Relaxed structures: Na2Li2HfO4

In Na2Li2HfO4, every Hf atom was replaced by Ti or Zr. Each began in the structure of Na2Li2HfO4, and the atoms and the lattice relaxed within its symmetry.

Na2Li2HfO4 (C2/m), relaxed in r2SCAN (VASP):
{"group": "C2/m", "cell": {"a": 10.906, "b": 3.189, "c": 7.731, "beta": 127.84}, "sites": [["Hf", "2a", 0, 0, 0], ["Li", "4i", 0.1573, 0.5, 0.3846], ["Na", "4i", 0.1741, 0, 0.7819], ["O", "4i", 0.0622, 0.5, 0.8865], ["O", "4i", 0.2149, 0, 0.3027]]}

Na2Li2HfO4 (C2/m), relaxed in PBEsol (VASP):
{"group": "C2/m", "cell": {"a": 10.956, "b": 3.188, "c": 7.736, "beta": 127.75}, "sites": [["Hf", "2a", 0, 0, 0], ["Li", "4i", 0.1563, 0.5, 0.3835], ["Na", "4i", 0.1747, 0, 0.7819], ["O", "4i", 0.0617, 0.5, 0.8865], ["O", "4i", 0.2138, 0, 0.3018]]}

Na2Li2TiO4 (C2/m), unstable to distortion according to a learned potential, relaxed in PBEsol (VASP):
{"group": "C2/m", "cell": {"a": 10.798, "b": 3.067, "c": 7.586, "beta": 128.61}, "sites": [["Li", "4i", 0.1526, 0.5, 0.3776], ["Na", "4i", 0.1742, 0, 0.786], ["O", "4i", 0.0607, 0.5, 0.891], ["O", "4i", 0.2088, 0, 0.2932], ["Ti", "2a", 0, 0, 0]]}

Na2Li2TiO4 (C2/m), held on the lattice of Na2Li2HfO4, relaxed in r2SCAN (VASP):
{"group": "C2/m", "cell": {"a": 10.907, "b": 3.189, "c": 7.73, "beta": 127.81}, "sites": [["Li", "4i", 0.1514, 0.5, 0.3732], ["Na", "4i", 0.1807, 0, 0.7931], ["O", "4i", 0.0613, 0.5, 0.8946], ["O", "4i", 0.2031, 0, 0.2888], ["Ti", "2a", 0, 0, 0]]}

Na2Li2TiO4 (C2/m), held on the lattice of Na2Li2HfO4, relaxed in PBEsol (VASP):
{"group": "C2/m", "cell": {"a": 10.956, "b": 3.188, "c": 7.736, "beta": 127.74}, "sites": [["Li", "4i", 0.151, 0.5, 0.3716], ["Na", "4i", 0.1815, 0, 0.7939], ["O", "4i", 0.0606, 0.5, 0.8949], ["O", "4i", 0.2019, 0, 0.2873], ["Ti", "2a", 0, 0, 0]]}
